Computed properties of Sc2GaY3N6 (Cm)

This crystal was built from Sc2GaAl3N6 (Cm; itself made from ScN by substitution) by replacing Al by Y.

Method
Structure relaxed by PBEsol in the program VASP. Also run on that structure: mBJ (VASP). Relaxed separately: the machine-learned potential PET-MAD-S 1.6+D3(BJ).

Computing times, on virtual CPUs of a shared server
Method | k-points | One run
PBEsol (VASP) | 9×5×9 | 3.7 min on 4 CPUs
mBJ (VASP) | 9×5×9 | 12 min on 12 CPUs
PET-MAD-S 1.6+D3(BJ) | n/a | under 1 s on 1 CPU
One run is the wall time to compute the 12-atom cell from scratch, at fixed geometry with those k-points, plus any analysis of its bands, orbitals and charges, which differs between methods.

Structure
The crystal is monoclinic (Cm). Its primitive cell in extended XYZ format, in Å:
12
Lattice="0 3.3507 0 1.5598 0 -6.6415 -6.9608 -1.6753 0.1122" pbc="T T T"
N -3.02 1.675 -6.018
N -1.531 0 -3.394
N 0.996 1.675 -5.044
N -6.539 0 -1.502
N -3.993 1.675 -2.593
N -2.258 0 -0.459
Y -6.924 1.675 0.068
Y -3.451 0 -4.358
Y 0.673 0 -3.387
Sc -1.824 1.675 -2.152
Sc -4.354 0 -1.124
Ga -0.959 1.675 -5.892

Y has 6 N at 2.15 to 2.58 Å; Sc has 6 N at 2.11 to 2.43 Å; Ga has 4 N at 2.06 to 2.13 Å.

Properties
Property | Method and value
Band gap (eV) | PBEsol gives 0.62, mBJ gives 1.64
Formation energy (eV/atom) | PBEsol gives −1.577, PET-MAD-S 1.6+D3(BJ) gives −1.764
Volume per atom (Å³) | PBEsol gives 12.86, PET-MAD-S 1.6+D3(BJ) gives 13.00
Bulk modulus (GPa) | PET-MAD-S 1.6+D3(BJ) gives 151
Harmonic-mean electron mass (m_e) | PBEsol gives 0.316
Harmonic-mean hole mass (m_e) | PBEsol gives 0.54

In PBEsol the gap is indirect; the valence edge is mainly N p; the conduction edge is mainly Y d and Sc d.

Stability
At 0 K, PET-MAD-S 1.6+D3(BJ) finds no imaginary vibration in a supercell of 24 atoms.